Relaxed structures: GaSc3O6

In GaSc3O6, every Sc atom was replaced by In or Lu. Each began in the structure of GaSc3O6, and the atoms and the lattice relaxed within its symmetry.

GaIn3O6 (R3), relaxed in r2SCAN (VASP):
{"group": "R3", "cell": {"a": 5.391, "c": 14.259}, "sites": [["Ga", "3a", 0, 0, 0.352], ["In", "3a", 0, 0, 0.1384], ["In", "3a", 0, 0, 0.6423], ["In", "3a", 0, 0, 0.8576], ["O", "9b", 0.0389, 0.6961, 0.4157], ["O", "9b", 0.051, 0.3766, 0.9209]]}

GaLu3O6 (R3), relaxed in r2SCAN (VASP):
{"group": "R3", "cell": {"a": 5.494, "c": 14.45}, "sites": [["Ga", "3a", 0, 0, 0.3517], ["Lu", "3a", 0, 0, 0.1378], ["Lu", "3a", 0, 0, 0.6408], ["Lu", "3a", 0, 0, 0.8576], ["O", "9b", 0.045, 0.7047, 0.416], ["O", "9b", 0.0569, 0.3768, 0.9214]]}

GaLu3O6 (R3), relaxed in PBEsol (VASP):
{"group": "R3", "cell": {"a": 5.477, "c": 14.384}, "sites": [["Ga", "3a", 0, 0, 0.3522], ["Lu", "3a", 0, 0, 0.1376], ["Lu", "3a", 0, 0, 0.6404], ["Lu", "3a", 0, 0, 0.8579], ["O", "9b", 0.0453, 0.7035, 0.4162], ["O", "9b", 0.0563, 0.3767, 0.9211]]}

GaLu3O6 (R3), held on the lattice of GaSc3O6, relaxed in r2SCAN (VASP):
{"group": "R3", "cell": {"a": 5.263, "c": 14.063}, "sites": [["Ga", "3a", 0, 0, 0.3509], ["Lu", "3a", 0, 0, 0.1339], ["Lu", "3a", 0, 0, 0.6391], ["Lu", "3a", 0, 0, 0.857], ["O", "9b", 0.049, 0.711, 0.4172], ["O", "9b", 0.0611, 0.3774, 0.9225]]}

GaLu3O6 (R3), held on the lattice of GaSc3O6, relaxed in PBEsol (VASP):
{"group": "R3", "cell": {"a": 5.245, "c": 13.986}, "sites": [["Ga", "3a", 0, 0, 0.3515], ["Lu", "3a", 0, 0, 0.1335], ["Lu", "3a", 0, 0, 0.6386], ["Lu", "3a", 0, 0, 0.8576], ["O", "9b", 0.0497, 0.7102, 0.4174], ["O", "9b", 0.0608, 0.3779, 0.9222]]}
